ZrGeO4 (Pmma)

This crystal was derived from ZrTiO4 (Pmc21; itself made from TiO2 by substitution) by replacing Ti by Ge.

Quantum ESPRESSO relaxed the cell in PBEsol, with GBRV 1.5 ultrasoft PBEsol pseudopotentials, cutoffs of 45 Ry for the orbitals and 360 Ry for the density, and Gaussian smearing of 0.02 eV. That geometry also served for TPSS (VASP). A copy was also relaxed with the machine-learned potential SevenNet-0.

Computing times, on virtual CPUs of a shared server
Method | k-points | One run
PBEsol (Quantum ESPRESSO) | 7×3×4 | 1.7 min on 4 CPUs
TPSS (VASP) | 7×3×4 | not given
SevenNet-0 | n/a | under 1 s on 1 CPU
One run is the wall time to compute the 12-atom cell from scratch, at fixed geometry with those k-points, plus any analysis of its bands, orbitals and charges, which differs between methods.

An atom moved by 1.2 Å as the cell relaxed, so its bonds may not be those that it was built with. The cell's proportions changed by 73% as it relaxed. A machine-learned potential finds that this structure, once disturbed, distorts and gains at least 14 meV per atom.

The crystal is orthorhombic (Pmma). Its primitive cell in POSCAR format:
ZrGeO4
1.0
-3.8087 0 0
0 10.1521 0
0 0 -3.8587
O Ge Zr
8 2 2
Direct
0 0.706 0.5
0.5 0.5775 0
0 0.9249 0.0001
0.5 0.8513 0.5
0 0.294 0
0.5 0.4225 0.5
0 0.0751 0.5001
0.5 0.1487 0
0 0.8925 0.4999
0 0.1075 0.9999
0.5 0.6395 0.5
0.5 0.3605 0

Band gap (eV): PBEsol gives 2.40, TPSS gives 2.62
Formation energy (eV/atom): PBEsol gives −2.540, SevenNet-0 gives −2.423
Volume per atom (Å³): PBEsol gives 12.43, SevenNet-0 gives 12.95
Harmonic-mean electron mass (m_e): PBEsol gives 0.409

In PBEsol the gap is indirect; the valence edge is mainly O p; the conduction edge is mainly Ge s and O s.

A sample of this composition has been made, with a cell that fits I41/amd (Hirano et al., 2002).

At 0 K, SevenNet-0 finds it unstable, with imaginary vibration at the zone centre (down to 37i cm⁻¹).